Relaxed structures: Ge7C

In Ge7C, every Ge atom was replaced by Sn or Pb. Each began in the structure of Ge7C, and the atoms and the lattice relaxed within its symmetry.

Ge7C (Amm2), relaxed in PW91 (VASP) (doubtful: the result may have an error that comes from the set-up or the analysis):
{"group": "Amm2", "cell": {"a": 3.884, "b": 7.77, "c": 11.014}, "sites": [["C", "2a", 0, 0, 0.4964], ["Ge", "2a", 0, 0, 0.998], ["Ge", "2b", 0.5, 0, 0.126], ["Ge", "2b", 0.5, 0, 0.6025], ["Ge", "4d", 0, 0.2214, 0.3873], ["Ge", "4e", 0.5, 0.2495, 0.7512]]}

Ge7C (Amm2), relaxed in PBE+SOC (SIESTA) (doubtful: the result may have an error that comes from the set-up or the analysis):
{"group": "Amm2", "cell": {"a": 3.922, "b": 7.834, "c": 11.106}, "sites": [["C", "2a", 0, 0, 0.4969], ["Ge", "2a", 0, 0, 0.9978], ["Ge", "2b", 0.5, 0, 0.1257], ["Ge", "2b", 0.5, 0, 0.6028], ["Ge", "4d", 0, 0.2214, 0.3871], ["Ge", "4e", 0.5, 0.2494, 0.7513]]}

Sn7C (Amm2), relaxed in PW91 (VASP) (doubtful: the result may have an error that comes from the set-up or the analysis):
{"group": "Amm2", "cell": {"a": 4.421, "b": 8.912, "c": 12.557}, "sites": [["C", "2a", 0, 0, 0.4976], ["Sn", "2a", 0, 0, 0.9957], ["Sn", "2b", 0.5, 0, 0.1319], ["Sn", "2b", 0.5, 0, 0.5879], ["Sn", "4d", 0, 0.2096, 0.392], ["Sn", "4e", 0.5, 0.2383, 0.7514]]}

Sn7C (Amm2), relaxed in PBE+SOC (SIESTA) (doubtful: the result may have an error that comes from the set-up or the analysis):
{"group": "Amm2", "cell": {"a": 4.46, "b": 8.964, "c": 12.653}, "sites": [["C", "2a", 0, 0, 0.4983], ["Sn", "2a", 0, 0, 0.9952], ["Sn", "2b", 0.5, 0, 0.1304], ["Sn", "2b", 0.5, 0, 0.5898], ["Sn", "4d", 0, 0.21, 0.3916], ["Sn", "4e", 0.5, 0.2399, 0.7516]]}

Pb7C (Amm2), unstable to distortion according to a learned potential, relaxed in PBEsol (GPAW) (doubtful: the result may have an error that comes from the set-up or the analysis):
{"group": "Amm2", "cell": {"a": 3.509, "b": 8.622, "c": 16.768}, "sites": [["C", "2a", 0, 0, 0.479], ["Pb", "2a", 0, 0, 0.0069], ["Pb", "2b", 0.5, 0, 0.1591], ["Pb", "2b", 0.5, 0, 0.5642], ["Pb", "4d", 0, 0.2161, 0.4002], ["Pb", "4e", 0.5, 0.1809, 0.7452]]}

Pb7C (Amm2), unstable to distortion according to a learned potential, relaxed in PW91 (VASP) (doubtful: the result may have an error that comes from the set-up or the analysis):
{"group": "Amm2", "cell": {"a": 3.597, "b": 8.766, "c": 17.277}, "sites": [["C", "2a", 0, 0, 0.4779], ["Pb", "2a", 0, 0, 0.0079], ["Pb", "2b", 0.5, 0, 0.1578], ["Pb", "2b", 0.5, 0, 0.5614], ["Pb", "4d", 0, 0.217, 0.4007], ["Pb", "4e", 0.5, 0.182, 0.7468]]}

Pb7C (Amm2), unstable to distortion according to a learned potential, relaxed in PBE+SOC (SIESTA) (doubtful: the result may have an error that comes from the set-up or the analysis):
{"group": "Amm2", "cell": {"a": 3.592, "b": 8.87, "c": 17.422}, "sites": [["C", "2a", 0, 0, 0.481], ["Pb", "2a", 0, 0, 0.0064], ["Pb", "2b", 0.5, 0, 0.158], ["Pb", "2b", 0.5, 0, 0.565], ["Pb", "4d", 0, 0.2158, 0.4002], ["Pb", "4e", 0.5, 0.1817, 0.7446]]}
